Relaxed structures: In2Ga2PAs3

Hydrostatic pressure was applied to In2Ga2PAs3. The atoms and the lattice relaxed at each pressure.

In2Ga2PAs3 (P3m1), relaxed in HSE06 (our DFT code):
{"group": "P3m1", "cell": {"a": 4.117, "c": 13.621}, "sites": [["As", "1a", 0, 0, 0.444], ["As", "1c", "2/3", "1/3", 0.1766], ["As", "1c", "2/3", "1/3", 0.6824], ["Ga", "1c", "2/3", "1/3", 0.5018], ["Ga", "1c", "2/3", "1/3", 0.9958], ["In", "1a", 0, 0, 0.25], ["In", "1a", 0, 0, 0.7561], ["P", "1a", 0, 0, 0.9441]]}

In2Ga2PAs3 (P3m1), relaxed in PBEsol+D3(BJ) (GPAW):
{"group": "P3m1", "cell": {"a": 4.068, "c": 13.478}, "sites": [["As", "1a", 0, 0, 0.4437], ["As", "1c", "2/3", "1/3", 0.1764], ["As", "1c", "2/3", "1/3", 0.6825], ["Ga", "1c", "2/3", "1/3", 0.5015], ["Ga", "1c", "2/3", "1/3", 0.9951], ["In", "1a", 0, 0, 0.2506], ["In", "1a", 0, 0, 0.757], ["P", "1a", 0, 0, 0.9442]]}

In2Ga2PAs3 (P3m1), relaxed in r2SCAN+D3(BJ)-ATM (our DFT code):
{"group": "P3m1", "cell": {"a": 4.094, "c": 13.577}, "sites": [["As", "1a", 0, 0, 0.4443], ["As", "1c", "2/3", "1/3", 0.176], ["As", "1c", "2/3", "1/3", 0.6817], ["Ga", "1c", "2/3", "1/3", 0.5019], ["Ga", "1c", "2/3", "1/3", 0.996], ["In", "1a", 0, 0, 0.2504], ["In", "1a", 0, 0, 0.7563], ["P", "1a", 0, 0, 0.9444]]}

In2Ga2PAs3 (P3m1), relaxed in rMS-RPBEl (VASP):
{"group": "P3m1", "cell": {"a": 4.148, "c": 13.741}, "sites": [["As", "1a", 0, 0, 0.4437], ["As", "1c", "2/3", "1/3", 0.1769], ["As", "1c", "2/3", "1/3", 0.6818], ["Ga", "1c", "2/3", "1/3", 0.5013], ["Ga", "1c", "2/3", "1/3", 0.9965], ["In", "1a", 0, 0, 0.2503], ["In", "1a", 0, 0, 0.7562], ["P", "1a", 0, 0, 0.9443]]}

In2Ga2PAs3 (P3m1), at 2 GPa, relaxed in HSE06 (our DFT code):
{"group": "P3m1", "cell": {"a": 4.076, "c": 13.508}, "sites": [["As", "1a", 0, 0, 0.4441], ["As", "1c", "2/3", "1/3", 0.1762], ["As", "1c", "2/3", "1/3", 0.6821], ["Ga", "1c", "2/3", "1/3", 0.5017], ["Ga", "1c", "2/3", "1/3", 0.9956], ["In", "1a", 0, 0, 0.2505], ["In", "1a", 0, 0, 0.7566], ["P", "1a", 0, 0, 0.9444]]}

In2Ga2PAs3 (P3m1), at 2 GPa, relaxed in PBEsol (our DFT code):
{"group": "P3m1", "cell": {"a": 4.056, "c": 13.467}, "sites": [["As", "1a", 0, 0, 0.4443], ["As", "1c", "2/3", "1/3", 0.1756], ["As", "1c", "2/3", "1/3", 0.6817], ["Ga", "1c", "2/3", "1/3", 0.5015], ["Ga", "1c", "2/3", "1/3", 0.9951], ["In", "1a", 0, 0, 0.2508], ["In", "1a", 0, 0, 0.7572], ["P", "1a", 0, 0, 0.9448]]}

In2Ga2PAs3 (P3m1), at 2 GPa, relaxed in r2SCAN (our DFT code):
{"group": "P3m1", "cell": {"a": 4.069, "c": 13.511}, "sites": [["As", "1a", 0, 0, 0.4443], ["As", "1c", "2/3", "1/3", 0.1758], ["As", "1c", "2/3", "1/3", 0.6815], ["Ga", "1c", "2/3", "1/3", 0.5018], ["Ga", "1c", "2/3", "1/3", 0.9958], ["In", "1a", 0, 0, 0.2507], ["In", "1a", 0, 0, 0.7566], ["P", "1a", 0, 0, 0.9446]]}

In2Ga2PAs3 (P3m1), at 2 GPa, relaxed in r2SCAN+D3(BJ)-ATM (our DFT code):
{"group": "P3m1", "cell": {"a": 4.053, "c": 13.468}, "sites": [["As", "1a", 0, 0, 0.4443], ["As", "1c", "2/3", "1/3", 0.1756], ["As", "1c", "2/3", "1/3", 0.6814], ["Ga", "1c", "2/3", "1/3", 0.5017], ["Ga", "1c", "2/3", "1/3", 0.9957], ["In", "1a", 0, 0, 0.2508], ["In", "1a", 0, 0, 0.7568], ["P", "1a", 0, 0, 0.9447]]}

In2Ga2PAs3 (P3m1), at 2 GPa, relaxed in rMS-RPBEl (VASP):
{"group": "P3m1", "cell": {"a": 4.102, "c": 13.598}, "sites": [["As", "1a", 0, 0, 0.4438], ["As", "1c", "2/3", "1/3", 0.1769], ["As", "1c", "2/3", "1/3", 0.6812], ["Ga", "1c", "2/3", "1/3", 0.5003], ["Ga", "1c", "2/3", "1/3", 0.9966], ["In", "1a", 0, 0, 0.2507], ["In", "1a", 0, 0, 0.7566], ["P", "1a", 0, 0, 0.9449]]}

In2Ga2PAs3 (P3m1), at 4 GPa, relaxed in HSE06 (our DFT code):
{"group": "P3m1", "cell": {"a": 4.039, "c": 13.409}, "sites": [["As", "1a", 0, 0, 0.4442], ["As", "1c", "2/3", "1/3", 0.1758], ["As", "1c", "2/3", "1/3", 0.6817], ["Ga", "1c", "2/3", "1/3", 0.5015], ["Ga", "1c", "2/3", "1/3", 0.9954], ["In", "1a", 0, 0, 0.2508], ["In", "1a", 0, 0, 0.757], ["P", "1a", 0, 0, 0.9446]]}

In2Ga2PAs3 (P3m1), at 4 GPa, relaxed in PBEsol (our DFT code):
{"group": "P3m1", "cell": {"a": 4.018, "c": 13.364}, "sites": [["As", "1a", 0, 0, 0.4443], ["As", "1c", "2/3", "1/3", 0.1752], ["As", "1c", "2/3", "1/3", 0.6813], ["Ga", "1c", "2/3", "1/3", 0.5014], ["Ga", "1c", "2/3", "1/3", 0.9948], ["In", "1a", 0, 0, 0.2512], ["In", "1a", 0, 0, 0.7577], ["P", "1a", 0, 0, 0.9451]]}

In2Ga2PAs3 (P3m1), at 4 GPa, relaxed in r2SCAN (our DFT code):
{"group": "P3m1", "cell": {"a": 4.032, "c": 13.413}, "sites": [["As", "1a", 0, 0, 0.4444], ["As", "1c", "2/3", "1/3", 0.1754], ["As", "1c", "2/3", "1/3", 0.6812], ["Ga", "1c", "2/3", "1/3", 0.5016], ["Ga", "1c", "2/3", "1/3", 0.9956], ["In", "1a", 0, 0, 0.2511], ["In", "1a", 0, 0, 0.757], ["P", "1a", 0, 0, 0.9448]]}

In2Ga2PAs3 (P3m1), at 4 GPa, relaxed in r2SCAN+D3(BJ)-ATM (our DFT code):
{"group": "P3m1", "cell": {"a": 4.017, "c": 13.374}, "sites": [["As", "1a", 0, 0, 0.4444], ["As", "1c", "2/3", "1/3", 0.1752], ["As", "1c", "2/3", "1/3", 0.681], ["Ga", "1c", "2/3", "1/3", 0.5016], ["Ga", "1c", "2/3", "1/3", 0.9955], ["In", "1a", 0, 0, 0.2512], ["In", "1a", 0, 0, 0.7572], ["P", "1a", 0, 0, 0.9449]]}

In2Ga2PAs3 (P3m1), at 4 GPa, relaxed in rMS-RPBEl (VASP):
{"group": "P3m1", "cell": {"a": 4.059, "c": 13.487}, "sites": [["As", "1a", 0, 0, 0.4445], ["As", "1c", "2/3", "1/3", 0.1754], ["As", "1c", "2/3", "1/3", 0.6817], ["Ga", "1c", "2/3", "1/3", 0.5012], ["Ga", "1c", "2/3", "1/3", 0.9945], ["In", "1a", 0, 0, 0.2511], ["In", "1a", 0, 0, 0.7575], ["P", "1a", 0, 0, 0.945]]}

In2Ga2PAs3 (P3m1), at 6 GPa, relaxed in HSE06 (our DFT code):
{"group": "P3m1", "cell": {"a": 4.005, "c": 13.322}, "sites": [["As", "1a", 0, 0, 0.4442], ["As", "1c", "2/3", "1/3", 0.1755], ["As", "1c", "2/3", "1/3", 0.6814], ["Ga", "1c", "2/3", "1/3", 0.5014], ["Ga", "1c", "2/3", "1/3", 0.9951], ["In", "1a", 0, 0, 0.2512], ["In", "1a", 0, 0, 0.7573], ["P", "1a", 0, 0, 0.9448]]}

In2Ga2PAs3 (P3m1), at 6 GPa, relaxed in PBEsol (our DFT code):
{"group": "P3m1", "cell": {"a": 3.983, "c": 13.269}, "sites": [["As", "1a", 0, 0, 0.4444], ["As", "1c", "2/3", "1/3", 0.1749], ["As", "1c", "2/3", "1/3", 0.681], ["Ga", "1c", "2/3", "1/3", 0.5013], ["Ga", "1c", "2/3", "1/3", 0.9948], ["In", "1a", 0, 0, 0.2515], ["In", "1a", 0, 0, 0.7579], ["P", "1a", 0, 0, 0.9453]]}

In2Ga2PAs3 (P3m1), at 6 GPa, relaxed in r2SCAN (our DFT code):
{"group": "P3m1", "cell": {"a": 3.998, "c": 13.326}, "sites": [["As", "1a", 0, 0, 0.4444], ["As", "1c", "2/3", "1/3", 0.1751], ["As", "1c", "2/3", "1/3", 0.6808], ["Ga", "1c", "2/3", "1/3", 0.5015], ["Ga", "1c", "2/3", "1/3", 0.9954], ["In", "1a", 0, 0, 0.2514], ["In", "1a", 0, 0, 0.7574], ["P", "1a", 0, 0, 0.945]]}

In2Ga2PAs3 (P3m1), at 6 GPa, relaxed in PBEsol+D3(BJ) (GPAW):
{"group": "P3m1", "cell": {"a": 3.963, "c": 13.192}, "sites": [["As", "1a", 0, 0, 0.4438], ["As", "1c", "2/3", "1/3", 0.1755], ["As", "1c", "2/3", "1/3", 0.6817], ["Ga", "1c", "2/3", "1/3", 0.5012], ["Ga", "1c", "2/3", "1/3", 0.9947], ["In", "1a", 0, 0, 0.2515], ["In", "1a", 0, 0, 0.758], ["P", "1a", 0, 0, 0.9447]]}

In2Ga2PAs3 (P3m1), at 6 GPa, relaxed in r2SCAN+D3(BJ)-ATM (our DFT code):
{"group": "P3m1", "cell": {"a": 3.984, "c": 13.29}, "sites": [["As", "1a", 0, 0, 0.4444], ["As", "1c", "2/3", "1/3", 0.1749], ["As", "1c", "2/3", "1/3", 0.6807], ["Ga", "1c", "2/3", "1/3", 0.5014], ["Ga", "1c", "2/3", "1/3", 0.9953], ["In", "1a", 0, 0, 0.2516], ["In", "1a", 0, 0, 0.7576], ["P", "1a", 0, 0, 0.9451]]}

In2Ga2PAs3 (P3m1), at 6 GPa, relaxed in rMS-RPBEl (VASP):
{"group": "P3m1", "cell": {"a": 4.025, "c": 13.378}, "sites": [["As", "1a", 0, 0, 0.4448], ["As", "1c", "2/3", "1/3", 0.1752], ["As", "1c", "2/3", "1/3", 0.6815], ["Ga", "1c", "2/3", "1/3", 0.5007], ["Ga", "1c", "2/3", "1/3", 0.994], ["In", "1a", 0, 0, 0.2515], ["In", "1a", 0, 0, 0.7579], ["P", "1a", 0, 0, 0.9454]]}
